Relaxed structures from a DFT study of Y on Ta's site in LiTaO3 (R3c)

They can include metastable forms and reference structures, such as a clean host or a free molecule. Learned potentials proposed many of the starting structures, and made any amorphous part.

A periodic cell (Li16O48Ta15Y, charge -2), relaxed in r2SCAN:
80
Lattice="5.1374 -8.8982 0 -5.1374 -8.8982 0 -5.1374 -2.9661 -9.201" pbc="T T T"
Li -5.15 -11.831 -9.198
Li -7.669 -7.413 -9.176
Li -2.579 -7.442 -9.187
Li 0.002 -11.864 -9.083
Ta -5.137 -14.83 -8.48
Ta -7.704 -10.364 -8.484
Ta -2.583 -10.386 -8.482
Ta -5.121 -5.939 -8.486
O -4.222 -19.347 -7.643
O -1.681 -11.774 -7.636
O -4.368 -4.458 -7.644
O -4.138 -16.158 -7.524
O -6.782 -15.025 -7.524
O -1.648 -15.043 -7.52
O -4.481 -13.298 -7.528
O -6.695 -11.699 -7.52
O -4.234 -10.569 -7.522
O -7.038 -8.836 -7.527
O -1.925 -8.837 -7.526
O -4.133 -7.273 -7.519
Li -5.137 -8.891 -6.902
Li -0.022 -8.9 -6.86
Li -2.539 -13.367 -6.844
Li -2.557 -4.421 -6.846
Ta -2.585 -16.31 -6.174
Ta -5.129 -11.884 -6.176
Ta -2.552 -7.401 -6.173
Y 0.003 -11.859 -6.138
O -3.566 -17.652 -5.223
O -3.284 -14.825 -5.213
O -1.104 -13.425 -5.167
O -6.066 -13.223 -5.212
O -3.476 -12.059 -5.221
O -5.758 -10.335 -5.212
O -0.798 -10.121 -5.163
O -3.57 -8.715 -5.207
O -6.071 -7.629 -5.208
O -0.923 -7.532 -5.205
O -3.225 -5.87 -5.231
O -3.235 -3.134 -5.156
Li -7.67 -10.352 -4.556
Li -2.599 -10.361 -4.556
Li -5.13 -5.965 -4.588
Li 0.001 -5.925 -4.49
Ta -2.517 -13.364 -3.893
Ta -5.138 -8.899 -3.89
Ta -0.036 -8.93 -3.896
Ta -2.579 -4.392 -3.893
O -1.645 -18.008 -2.927
O -4.227 -13.556 -2.94
O 0.91 -13.537 -2.925
O -1.904 -11.811 -2.926
O -4.123 -10.215 -2.928
O 1.002 -10.234 -2.922
O -4.494 -7.362 -2.929
O 0.65 -7.356 -2.938
O -1.555 -5.776 -2.938
O -1.604 -14.692 -2.837
O -1.645 -9.061 -2.838
O -1.878 -2.935 -2.841
Li 0.001 -11.861 -2.243
Li -2.546 -7.368 -2.232
Li 2.52 -7.411 -2.227
Li 0.032 -3.001 -2.234
Ta 0.001 -14.839 -1.581
Ta -2.569 -10.378 -1.579
Ta 2.576 -10.381 -1.578
Ta 0 -5.93 -1.631
O -3.568 -11.742 -0.674
O 1.895 -8.828 -0.675
O -3.459 -6.115 -0.67
O -0.988 -16.152 -0.614
O -0.633 -13.293 -0.616
O 1.565 -11.698 -0.61
O -0.921 -10.59 -0.61
O -3.219 -8.859 -0.617
O -1.007 -7.252 -0.645
O 1.644 -6.139 -0.639
O -0.637 -4.399 -0.644
O -0.927 -1.673 -0.609

A periodic cell (Li16O48Ta15Y), relaxed in r2SCAN:
80
Lattice="5.1374 -8.8982 0 -5.1374 -8.8982 0 -5.1374 -2.9661 -9.201" pbc="T T T"
Li -0.091 -11.792 -9.195
Li -5.146 -11.903 -9.149
Li -2.625 -7.403 -9.134
Ta -5.177 -14.855 -8.466
Ta -2.589 -10.353 -8.487
Ta -7.725 -10.397 -8.439
Ta -5.216 -6.023 -8.433
O -1.858 -15.224 -7.715
O -1.644 -11.745 -7.665
O -4.263 -19.308 -7.609
O -6.822 -15.031 -7.516
O -4.514 -13.292 -7.542
O -6.705 -11.71 -7.457
O -4.226 -10.572 -7.508
O -1.909 -8.844 -7.511
O -4.138 -7.302 -7.52
O -4.21 -4.464 -7.524
O -4.225 -16.155 -7.444
O -7.053 -8.911 -7.45
Li -2.599 -13.417 -7.148
Li -5.133 -8.916 -6.823
Li -0.047 -8.818 -6.815
Li -2.417 -4.457 -6.692
O -5.266 -5.017 -6.589
Ta -2.582 -16.338 -6.198
Ta -5.093 -11.873 -6.178
Ta -2.555 -7.417 -6.154
Y -0.002 -11.693 -6.148
O -2.997 -14.666 -5.275
O -3.359 -12.075 -5.255
O -3.602 -17.603 -5.187
O -6.033 -13.199 -5.174
O -5.733 -10.354 -5.192
O -3.582 -8.716 -5.193
O -6.066 -7.648 -5.225
O -0.922 -7.551 -5.184
O -3.131 -5.88 -5.175
O -0.842 -10.123 -5.061
O -3.274 -3.128 -5.125
Li -4.994 -6.092 -4.55
Li -2.635 -10.341 -4.499
Li 2.594 -10.33 -4.519
Li -0.13 -5.962 -4.452
Ta -5.152 -8.906 -3.874
Ta -2.565 -4.352 -3.861
Ta -2.752 -13.33 -3.789
Ta -0.062 -8.901 -3.838
O -1.532 -14.58 -3.018
O -1.917 -11.815 -2.953
O -1.645 -18.009 -2.897
O -4.303 -13.47 -2.859
O 0.902 -13.512 -2.944
O -4.123 -10.213 -2.911
O 1 -10.2 -2.894
O -4.507 -7.341 -2.946
O 0.657 -7.277 -2.934
O -1.549 -5.756 -2.882
O -1.654 -9.024 -2.764
O -1.872 -2.916 -2.797
Li -2.605 -7.35 -2.278
Li -0.019 -11.831 -2.207
Li 2.557 -7.395 -2.25
Li -0.024 -2.914 -2.107
Ta 0.011 -14.805 -1.595
Ta -2.602 -10.372 -1.536
Ta 2.546 -10.369 -1.542
Ta -0.064 -6.008 -1.544
O -1.052 -16.109 -0.699
O 1.876 -8.816 -0.651
O -3.475 -6.132 -0.661
O -0.658 -13.29 -0.622
O -3.638 -11.705 -0.616
O 1.518 -11.691 -0.612
O -0.958 -10.605 -0.598
O -1.017 -7.307 -0.575
O 1.629 -6.104 -0.634
O -0.639 -4.426 -0.579
O -3.273 -8.891 -0.536
O -0.961 -1.674 -0.508
Li 2.56 -13.322 -0.031

A periodic cell (Li16O48Ta15Y, charge +2), relaxed in r2SCAN:
80
Lattice="5.1374 -8.8982 0 -5.1374 -8.8982 0 -5.1374 -2.9661 -9.201" pbc="T T T"
Li -2.673 -16.319 -9.157
Li -5.201 -11.894 -9.12
Ta -5.209 -6.149 -8.618
Ta -5.181 -14.826 -8.474
Ta -2.615 -10.434 -8.532
Ta -7.719 -10.367 -8.432
O -1.647 -11.78 -7.657
O -4.241 -19.398 -7.573
O -4.124 -7.356 -7.594
O -4.124 -16.098 -7.498
O -6.807 -15.043 -7.499
O -1.618 -14.994 -7.484
O -4.547 -13.268 -7.534
O -6.673 -11.656 -7.465
O -4.205 -10.556 -7.474
O -1.848 -8.889 -7.537
O -7.074 -8.818 -7.494
O -4.258 -4.685 -7.308
Li -2.675 -13.375 -7.172
Li -5.052 -17.753 -6.863
Li -7.457 -13.295 -6.796
Li -5.167 -8.914 -6.838
Ta -2.519 -7.591 -6.317
Ta -2.569 -16.278 -6.164
Ta -5.094 -11.855 -6.158
Y -0.026 -11.767 -6.13
O -4.598 -5.292 -6.013
O -3.392 -5.793 -5.371
O -3.633 -17.554 -5.213
O -3.088 -14.67 -5.21
O -6.085 -13.196 -5.194
O -3.361 -12.08 -5.245
O -5.75 -10.35 -5.172
O -3.599 -8.701 -5.214
O -6.09 -7.653 -5.177
O -1.024 -7.503 -5.169
O -0.819 -10.105 -5.123
O -3.279 -3.096 -5.114
Li -2.567 -19.165 -4.577
Li -0.097 -5.95 -4.577
Li -2.616 -10.341 -4.492
Li -0.11 -15.047 -4.273
Ta -5.151 -8.911 -3.86
Ta -0.063 -8.908 -3.865
Ta -2.539 -4.271 -3.819
Ta -2.793 -13.309 -3.749
O -1.549 -14.569 -3.005
O -1.906 -11.803 -2.963
O 0.662 -7.274 -2.968
O -1.59 -5.778 -2.955
O -1.643 -18.004 -2.876
O 0.909 -13.528 -2.949
O -4.106 -10.21 -2.917
O 1.007 -10.185 -2.904
O -4.527 -7.344 -2.919
O -4.34 -13.432 -2.812
O -1.659 -9.032 -2.79
O -1.851 -2.895 -2.773
Li -2.554 -16.261 -2.315
Li -2.627 -7.356 -2.296
Li -0.021 -11.828 -2.232
Li -5.133 -11.727 -2.203
Ta 0.01 -14.79 -1.567
Ta -0.075 -6.07 -1.623
Ta -2.582 -10.326 -1.548
Ta 2.547 -10.348 -1.536
O -1.075 -16.102 -0.694
O -0.666 -13.276 -0.614
O -3.634 -11.701 -0.635
O 1.542 -11.679 -0.596
O -0.949 -10.593 -0.598
O 1.834 -8.824 -0.63
O -1.049 -7.314 -0.615
O -3.501 -6.131 -0.624
O 1.576 -6.123 -0.633
O -0.76 -4.473 -0.605
O -3.268 -8.887 -0.524
O -0.934 -1.674 -0.534
Li -0.08 -17.691 -0.066
Li -2.611 -13.351 -0.081

A periodic cell (Li16O48Ta15Y, charge +4, atomic moments summing to 1.7 μB), relaxed in r2SCAN:
80
Lattice="5.1374 -8.8982 0 -5.1374 -8.8982 0 -5.1374 -2.9661 -9.201" pbc="T T T"
Li -7.562 -16.383 -9.16
Li -5.127 -11.917 -9.142
Ta -5.015 -6.116 -8.792
Ta -5.15 -14.801 -8.481
Ta -2.633 -10.374 -8.505
Ta -7.746 -10.349 -8.414
O -1.67 -11.759 -7.665
O -4.289 -19.296 -7.571
O -4.578 -13.22 -7.562
O -1.928 -8.857 -7.558
O -3.999 -16.015 -7.48
O -6.75 -15.09 -7.5
O -4.261 -10.562 -7.5
O -7.083 -8.771 -7.495
O -4.148 -7.293 -7.534
O -6.816 -11.672 -7.354
O -4.577 -4.626 -7.303
O -1.41 -14.722 -7.241
Li -5.164 -17.599 -7.042
Li -2.754 -13.253 -7.026
Li -5.181 -8.888 -6.848
Li -2.47 -4.543 -6.747
O -0.436 -14.057 -6.364
Ta -5.143 -11.832 -6.179
Y -0.144 -11.62 -6.165
Ta -2.646 -7.474 -6.223
Ta -2.599 -16.37 -6.069
O -3.389 -12.128 -5.285
O -3.135 -14.739 -5.152
O -6.088 -13.191 -5.166
O -3.605 -8.739 -5.205
O -0.899 -7.725 -5.246
O -6.054 -7.64 -5.183
O -3.095 -5.916 -5.21
O -3.29 -3.126 -5.194
O -3.563 -17.649 -5.125
O -5.741 -10.351 -5.14
O -0.956 -9.948 -5.09
Li -0.035 -5.971 -4.632
Li -2.742 -10.383 -4.535
Li -4.973 -6.115 -4.487
Li -2.484 -1.473 -4.454
Ta -5.151 -8.888 -3.852
Ta -2.775 -13.326 -3.752
Ta -2.482 -4.484 -3.817
Ta 0.027 -8.878 -3.75
O -1.881 -11.764 -3.051
O -1.531 -14.562 -2.991
O 0.922 -13.506 -3.03
O -1.635 -18.022 -2.874
O 0.991 -10.275 -2.926
O -4.076 -10.191 -2.894
O -4.491 -7.331 -2.944
O 0.702 -7.272 -2.917
O -1.53 -5.841 -2.888
O -1.914 -2.932 -2.861
O -4.316 -13.435 -2.778
O -1.597 -8.951 -2.707
Li -5.185 -11.721 -2.495
Li -2.506 -16.304 -2.264
Li -2.645 -7.33 -2.259
Li -0.025 -11.885 -2.233
Ta -0.012 -14.825 -1.61
Ta -2.515 -10.263 -1.596
Ta 2.576 -10.393 -1.538
Ta -0.034 -6.057 -1.529
O -1.068 -16.1 -0.699
O 1.878 -8.829 -0.673
O -3.479 -6.189 -0.676
O -0.566 -13.287 -0.612
O -3.489 -11.776 -0.628
O 1.604 -11.694 -0.568
O -0.909 -10.618 -0.628
O 1.623 -6.077 -0.613
O -0.877 -1.72 -0.592
O -3.248 -8.936 -0.467
O -0.997 -7.303 -0.524
O -0.797 -4.477 -0.546
Li 5.03 -8.82 -0.066
Li 2.407 -13.424 -0.046

A periodic cell (Li16O48Ta15Y, charge -1, atomic moments summing to 0.9 μB), relaxed in r2SCAN:
80
Lattice="5.1374 -8.8982 0 -5.1374 -8.8982 0 -5.1374 -2.9661 -9.201" pbc="T T T"
Li -5.127 -11.863 -9.169
Li -2.572 -7.455 -9.167
Li -0.02 -11.875 -9.126
Ta -5.141 -14.837 -8.478
Ta -7.717 -10.402 -8.481
Ta -2.59 -10.386 -8.486
Ta -5.1 -5.948 -8.494
O -4.226 -19.354 -7.615
O -1.684 -11.78 -7.64
O -4.367 -4.463 -7.648
O -4.122 -16.135 -7.497
O -6.783 -15.027 -7.525
O -1.631 -15.043 -7.545
O -4.495 -13.288 -7.534
O -6.708 -11.696 -7.491
O -4.235 -10.581 -7.518
O -7.023 -8.847 -7.53
O -1.924 -8.841 -7.527
O -4.125 -7.283 -7.521
Li -2.596 -13.368 -6.954
Li -5.101 -8.913 -6.886
Li -0.027 -8.883 -6.844
Li -2.559 -4.446 -6.847
Ta -2.514 -16.36 -6.228
Ta -5.117 -11.893 -6.166
Y -0.005 -11.871 -6.181
Ta -2.547 -7.41 -6.171
O -3.546 -17.595 -5.211
O -3.119 -14.746 -5.237
O -1.136 -13.562 -5.215
O -6.053 -13.227 -5.191
O -3.456 -12.063 -5.212
O -5.757 -10.342 -5.207
O -0.758 -10.14 -5.173
O -3.556 -8.726 -5.199
O -6.035 -7.647 -5.222
O -0.908 -7.533 -5.212
O -3.216 -5.878 -5.232
O -3.264 -3.144 -5.173
Li -2.577 -10.359 -4.573
Li 2.596 -10.362 -4.546
Li -5.079 -6.046 -4.522
Li 0.002 -5.941 -4.508
Ta -5.131 -8.92 -3.884
Ta -0.037 -8.922 -3.892
Ta -2.587 -4.402 -3.903
Ta -2.608 -13.339 -3.788
O 0.875 -13.547 -2.965
O -1.849 -11.801 -2.96
O 0.658 -7.311 -2.962
O -1.638 -18.01 -2.928
O -4.267 -13.517 -2.926
O -4.111 -10.233 -2.924
O 1.004 -10.216 -2.923
O -4.509 -7.359 -2.931
O -1.571 -5.778 -2.915
O -1.64 -14.657 -2.808
O -1.643 -9.051 -2.842
O -1.903 -2.938 -2.85
Li -2.573 -7.373 -2.266
Li 0.033 -11.859 -2.23
Li 2.519 -7.425 -2.238
Li -0.013 -2.976 -2.216
Ta 0.002 -14.844 -1.574
Ta -2.56 -10.37 -1.576
Ta 2.576 -10.377 -1.576
Ta -0.04 -5.976 -1.603
O -3.547 -11.753 -0.687
O 1.897 -8.824 -0.676
O -3.463 -6.123 -0.658
O -0.99 -16.15 -0.616
O -0.62 -13.293 -0.608
O 1.564 -11.697 -0.611
O -0.919 -10.59 -0.611
O -3.225 -8.869 -0.604
O -1.009 -7.286 -0.626
O 1.629 -6.14 -0.635
O -0.636 -4.41 -0.642
O -0.917 -1.686 -0.629
Li -2.539 -4.439 -0.015

A periodic cell (Li16O48Ta15Y, charge +1, atomic moments summing to 0.9 μB), relaxed in r2SCAN:
80
Lattice="5.1374 -8.8982 0 -5.1374 -8.8982 0 -5.1374 -2.9661 -9.201" pbc="T T T"
Li -2.641 -16.308 -9.19
Li -2.583 -7.428 -9.153
Li -5.146 -11.905 -9.132
Ta -5.199 -6.146 -8.574
Ta -5.184 -14.841 -8.468
Ta -2.592 -10.369 -8.478
Ta -7.724 -10.378 -8.438
O -4.249 -19.302 -7.576
O -1.756 -15.077 -7.623
O -1.646 -11.762 -7.635
O -4.126 -7.317 -7.551
O -4.164 -16.116 -7.464
O -6.821 -15.024 -7.514
O -4.541 -13.272 -7.543
O -4.225 -10.566 -7.497
O -7.053 -8.835 -7.492
O -1.908 -8.842 -7.51
O -4.33 -4.468 -7.5
O -6.712 -11.675 -7.442
Li -2.665 -13.38 -7.13
Li -5.16 -17.688 -6.853
Li -5.136 -8.917 -6.819
Li -7.541 -13.338 -6.694
O -5.101 -5.069 -6.495
Ta -2.574 -16.328 -6.166
Ta -5.102 -11.867 -6.17
Ta -2.547 -7.435 -6.161
Y -0.027 -11.668 -6.138
O -3.368 -12.085 -5.253
O -3.588 -17.596 -5.184
O -3.028 -14.669 -5.242
O -6.045 -13.195 -5.174
O -5.743 -10.344 -5.187
O -3.581 -8.714 -5.192
O -6.053 -7.625 -5.212
O -0.92 -7.53 -5.186
O -3.175 -5.882 -5.198
O -3.294 -3.147 -5.154
O -0.863 -10.092 -5.092
Li -2.651 -10.352 -4.507
Li 2.596 -10.351 -4.52
Li -0.101 -5.945 -4.505
Li -4.991 -6.126 -4.435
Ta -5.156 -8.908 -3.87
Ta -2.578 -4.366 -3.862
Ta -2.759 -13.326 -3.766
Ta -0.064 -8.915 -3.845
O -1.542 -14.585 -2.99
O -1.904 -11.801 -2.972
O 0.684 -7.277 -2.953
O -1.647 -18.01 -2.897
O 0.892 -13.528 -2.946
O -4.118 -10.208 -2.908
O 0.992 -10.205 -2.9
O -4.514 -7.351 -2.922
O -1.548 -5.776 -2.899
O -4.316 -13.462 -2.838
O -1.649 -9.016 -2.759
O -1.896 -2.916 -2.817
Li 2.587 -7.401 -2.25
Li -2.621 -7.348 -2.28
Li -0.018 -11.845 -2.218
Li -0.035 -2.883 -2.211
Ta 0.003 -14.809 -1.578
Ta -0.047 -6.074 -1.598
Ta -2.594 -10.354 -1.545
Ta 2.553 -10.372 -1.539
O -1.048 -16.113 -0.671
O -3.478 -6.142 -0.654
O -0.652 -13.289 -0.61
O -3.628 -11.728 -0.64
O 1.532 -11.687 -0.599
O -0.954 -10.603 -0.602
O 1.885 -8.818 -0.639
O -1.019 -7.313 -0.582
O 1.614 -6.112 -0.626
O -0.708 -4.454 -0.611
O -3.268 -8.906 -0.505
O -0.936 -1.69 -0.548
Li 5.039 -8.838 -0.021

A periodic cell (Li16O48Ta15Y, charge +3, atomic moments summing to 0.8 μB), relaxed in r2SCAN:
80
Lattice="5.1374 -8.8982 0 -5.1374 -8.8982 0 -5.1374 -2.9661 -9.201" pbc="T T T"
Li -2.677 -16.327 -9.151
Li -5.205 -11.915 -9.132
Ta -5.207 -6.152 -8.612
Ta -5.17 -14.837 -8.486
Ta -2.616 -10.433 -8.533
Ta -7.74 -10.354 -8.433
O -1.67 -11.81 -7.661
O -4.267 -19.403 -7.575
O -4.123 -7.348 -7.573
O -4.113 -16.096 -7.505
O -6.799 -15.082 -7.523
O -1.606 -14.981 -7.467
O -4.585 -13.269 -7.52
O -4.222 -10.556 -7.479
O -1.848 -8.915 -7.52
O -7.088 -8.814 -7.494
O -6.717 -11.651 -7.446
O -4.252 -4.678 -7.274
Li -2.705 -13.403 -7.182
Li -5.047 -17.74 -6.867
Li -7.43 -13.365 -6.892
Li -5.183 -8.892 -6.825
Ta -2.519 -7.598 -6.314
Ta -2.57 -16.27 -6.168
Ta -5.109 -11.817 -6.178
Y -0.097 -11.764 -6.174
O -4.566 -5.255 -5.973
O -3.357 -5.755 -5.371
O -3.638 -17.534 -5.21
O -3.106 -14.668 -5.202
O -6.186 -13.16 -5.205
O -3.404 -12.082 -5.239
O -5.757 -10.334 -5.169
O -3.595 -8.706 -5.208
O -6.093 -7.657 -5.177
O -1.021 -7.502 -5.159
O -0.825 -10.126 -5.123
O -3.232 -3.008 -5.121
Li -0.073 -5.95 -4.61
Li -2.531 -19.07 -4.539
Li -2.624 -10.348 -4.48
Li -0.142 -15.051 -4.306
Ta -5.133 -8.903 -3.859
Ta -0.063 -8.917 -3.878
Ta -2.806 -13.308 -3.746
Ta -2.479 -4.355 -3.741
O -1.548 -14.567 -3.007
O 0.908 -13.474 -3.006
O -1.921 -11.805 -2.963
O -1.628 -18.01 -2.868
O -4.104 -10.203 -2.908
O 1.031 -10.21 -2.943
O -4.519 -7.317 -2.938
O 0.662 -7.281 -2.945
O -1.6 -5.822 -2.924
O -4.364 -13.45 -2.811
O -1.642 -9.037 -2.785
O -1.836 -2.929 -2.759
Li -2.537 -16.286 -2.345
Li -2.636 -7.395 -2.27
Li -0.034 -11.811 -2.235
Li -5.116 -11.727 -2.208
Ta -0.006 -14.794 -1.579
Ta -0.032 -6.089 -1.577
Ta 2.556 -10.356 -1.537
Ta -2.579 -10.329 -1.548
O -1.068 -16.101 -0.691
O -0.657 -13.272 -0.637
O -3.631 -11.695 -0.623
O 1.55 -11.676 -0.595
O -0.944 -10.599 -0.603
O 1.834 -8.819 -0.639
O -1.032 -7.315 -0.585
O -3.503 -6.128 -0.646
O 1.612 -6.11 -0.611
O -0.754 -4.486 -0.592
O -3.262 -8.879 -0.532
O -0.937 -1.676 -0.531
Li -0.065 -17.705 -0.107
Li -2.588 -13.323 -0.066

A periodic cell (Li38O114Ta37Y, charge -2), relaxed in r2SCAN:
190
Lattice="7.706 10.3812 4.6005 12.8434 -1.483 -4.6005 -5.1374 11.8642 -4.6005" pbc="T T T"
Li 7.708 10.378 -9.117
O 8.469 8.887 -7.638
O 6.03 10.468 -7.635
O 8.62 11.789 -7.637
Li 7.682 13.352 -6.85
Li 5.15 8.872 -6.841
Li 10.292 8.914 -6.843
Ta 10.267 5.94 -6.176
Ta 2.583 10.383 -6.176
Ta 10.272 14.817 -6.176
Y 7.708 10.381 -6.144
O 12.205 3.008 -5.22
O 9.269 4.608 -5.218
O 6.768 5.717 -5.216
O 11.919 5.719 -5.222
O 4.408 7.419 -5.199
O 9.632 7.455 -5.204
O 6.595 8.83 -5.157
O 11.922 9.004 -5.198
O 1.564 9.065 -5.22
O -0.927 10.174 -5.219
O 4.21 10.178 -5.201
O 9.606 10.194 -5.155
O 1.929 11.917 -5.221
O 12.217 11.9 -5.216
O 6.921 12.12 -5.157
O 4.139 13.527 -5.214
O 9.281 13.511 -5.201
O 11.927 14.619 -5.22
O 6.792 14.72 -5.198
O 9.64 16.361 -5.223
O 11.846 17.962 -5.218
Li 10.279 2.964 -4.557
Li 7.702 7.381 -4.556
Li 0 11.861 -4.557
Li 12.844 16.314 -4.557
Li 2.544 7.42 -4.541
Li 12.854 7.388 -4.541
Li 5.115 11.887 -4.542
Li 10.307 11.875 -4.541
Li 7.726 16.333 -4.541
Ta 10.269 -0.012 -3.877
Ta 7.706 4.445 -3.876
Ta 12.859 4.451 -3.885
Ta -0.005 8.883 -3.885
Ta 5.182 8.876 -3.885
Ta 10.271 8.946 -3.885
Ta 2.566 13.348 -3.876
Ta 7.667 13.32 -3.886
Ta 12.847 13.347 -3.876
Ta -2.574 13.357 -3.877
Ta 10.265 17.808 -3.885
Ta 15.425 17.795 -3.877
O 8.602 -0.192 -2.928
O 5.799 1.535 -2.92
O 10.909 1.536 -2.918
O 3.58 3.123 -2.926
O 8.706 3.135 -2.916
O 13.852 3.124 -2.918
O 6.057 4.249 -2.92
O 11.199 4.247 -2.932
O 3.21 5.96 -2.903
O 8.347 5.985 -2.921
O 13.507 5.974 -2.921
O 0.989 7.562 -2.919
O 11.318 7.557 -2.918
O -1.651 8.689 -2.919
O 3.456 8.666 -2.919
O 8.629 8.694 -2.908
O 13.785 8.698 -2.902
O 0.648 10.425 -2.933
O 5.785 10.427 -2.909
O 16.056 10.437 -2.928
O -1.556 12.031 -2.916
O 3.58 12.025 -2.92
O 8.708 12.024 -2.908
O 13.842 12.019 -2.919
O 0.931 13.139 -2.917
O 11.194 13.134 -2.921
O 16.322 13.153 -2.92
O -1.898 14.892 -2.928
O 3.22 14.876 -2.921
O 8.347 14.922 -2.92
O 13.482 14.871 -2.918
O 16.415 16.444 -2.926
O 0.999 16.457 -2.918
O 6.125 16.487 -2.901
O 11.273 16.472 -2.931
O 3.484 17.584 -2.928
O 8.624 17.609 -2.921
O 13.766 17.577 -2.917
O 10.92 19.332 -2.919
O 6.1 7.549 -2.833
O 10.964 10.408 -2.835
O 6.056 13.188 -2.835
Li 7.715 1.492 -2.257
Li -0.002 5.926 -2.258
Li 10.28 5.942 -2.274
Li 15.417 5.931 -2.258
Li 2.576 10.37 -2.274
Li 0.005 14.816 -2.257
Li 10.263 14.827 -2.273
Li 15.399 14.832 -2.257
Li 7.704 19.282 -2.258
Li 5.127 5.914 -2.236
Li 7.706 10.38 -2.243
Li 12.863 10.379 -2.235
Li 5.129 14.846 -2.235
Ta 0.016 2.963 -1.573
Ta 5.14 2.961 -1.577
Ta 10.301 2.974 -1.569
Ta 2.585 7.434 -1.593
Ta 7.7 7.413 -1.574
Ta 12.82 7.417 -1.592
Ta 17.976 7.427 -1.573
Ta -0.003 11.837 -1.569
Ta 5.141 11.87 -1.573
Ta 10.281 11.857 -1.572
Ta 15.416 11.866 -1.577
Ta 2.566 16.313 -1.577
Ta 7.717 16.289 -1.592
Ta 12.823 16.328 -1.569
Ta 5.13 20.749 -1.573
O 1.69 2.782 -0.67
O 17.298 8.97 -0.67
O 4.136 19.392 -0.669
O 1.938 0.047 -0.634
O 4.156 1.635 -0.639
O 6.792 2.765 -0.618
O 4.5 4.501 -0.624
O 9.621 4.512 -0.631
O 1.561 6.095 -0.624
O 6.721 6.085 -0.592
O 11.845 6.086 -0.612
O 4.214 7.2 -0.607
O 9.357 7.215 -0.617
O 14.493 7.202 -0.625
O 1.92 8.947 -0.614
O 7.066 8.947 -0.61
O 12.21 8.947 -0.608
O 4.142 10.536 -0.616
O 9.272 10.542 -0.608
O 14.405 10.544 -0.622
O 19.543 10.552 -0.632
O 1.668 11.66 -0.63
O 6.787 11.655 -0.61
O 11.922 11.675 -0.593
O 17.058 11.678 -0.641
O 4.481 13.385 -0.594
O 9.625 13.394 -0.617
O 14.762 13.396 -0.619
O 1.571 14.982 -0.617
O 6.7 14.997 -0.606
O 11.835 14.972 -0.629
O 4.218 16.1 -0.623
O 9.359 16.112 -0.613
O 1.91 17.831 -0.642
O 7.069 17.849 -0.626
O 1.642 20.546 -0.633
Li 7.713 4.444 0.043
Li 2.578 4.461 0.033
Li 5.139 8.892 0.039
Li 10.281 8.898 0.039
Li 15.398 8.898 0.033
Li 2.564 13.343 0.043
Li 7.704 13.349 0.039
Li 12.846 13.352 0.043
Li 5.146 17.781 0.033
Ta 5.14 5.93 0.732
Ta 10.272 5.933 0.719
Ta 2.572 10.382 0.719
Ta 7.706 10.38 0.73
Ta 12.844 10.382 0.732
Ta 5.135 14.829 0.732
Ta 10.275 14.826 0.719
O 3.493 5.729 1.686
O 5.782 7.465 1.677
O 10.926 7.471 1.665
O 3.576 9.049 1.667
O 8.704 9.053 1.682
O 13.843 9.059 1.687
O 6.057 10.182 1.68
O 11.195 10.173 1.678
O 8.358 11.91 1.68
O 6.143 13.506 1.679
O 8.618 14.624 1.666
O 5.784 16.357 1.685
Li 7.701 7.405 2.339
Li 5.133 11.871 2.339
Li 10.284 11.862 2.339
